Trigonal CdZn4S5 from first principles

The starting structure is that of CdZn4Se5 (R3m), with Se replaced by S.

PBEsol: plane-wave DFT, gave the structure
B3LYP+D4: hybrid DFT, at the PBEsol geometry
PET-MAD-S 1.6: machine-learned potential, relaxed for itself

Computing times, on virtual CPUs of a shared Intel Xeon (Granite Rapids) server
Method | k-points | One run
PBEsol | 8×8×8 | 1.9 min on 2 CPUs
r2SCAN | 8×8×8 | 4.5 min on 1 CPU
B3LYP+D4 | 5×5×5 | 1.9 min on 8 CPUs
PET-MAD-S 1.6 | n/a | under 1 s on 1 CPU
One run is the wall time to compute the 10-atom cell from scratch, at fixed geometry with those k-points, plus any analysis of its bands, orbitals and charges, which differs between methods.

The formation energy's elemental references include the S8 molecule.

Property | Method and value
Band gap (eV) | PBEsol gives 1.53, B3LYP+D4 gives 3.08
Formation energy (eV/atom) | PBEsol gives −0.775, PET-MAD-S 1.6 gives −0.966
Volume per atom (Å³) | PBEsol gives 20.23, PET-MAD-S 1.6 gives 20.66
Bulk modulus (GPa) | PBEsol gives 74, PET-MAD-S 1.6 gives 70
Harmonic-mean electron mass (m_e) | PBEsol gives 0.159
Harmonic-mean hole mass (m_e) | PBEsol gives 0.48

In PBEsol the gap is direct; the valence edge is mainly S p; the conduction edge is mainly Zn s and S s.

A sample of this composition has been made, with a cell that fits P63mc (Raviprakash et al., 2009).

At 0 K, PBEsol finds no imaginary vibration at the zone centre.

data_CdZn4S5
_symmetry_space_group_name_H-M 'R3m'
_symmetry_Int_Tables_number 160
_cell_length_a 3.842
_cell_length_b 3.842
_cell_length_c 47.48
_cell_angle_alpha 90
_cell_angle_beta 90
_cell_angle_gamma 120
loop_
_atom_site_label
_atom_site_fract_x
_atom_site_fract_y
_atom_site_fract_z
S1 0 0 0.054
S2 0 0 0.452
S3 0 0 0.8499
S4 0 0 0.2478
S5 0 0 0.6453
Zn1 0 0 0.4031
Zn2 0 0 0.801
Zn3 0 0 0.1989
Zn4 0 0 0.5967
Cd1 0 0 0.0013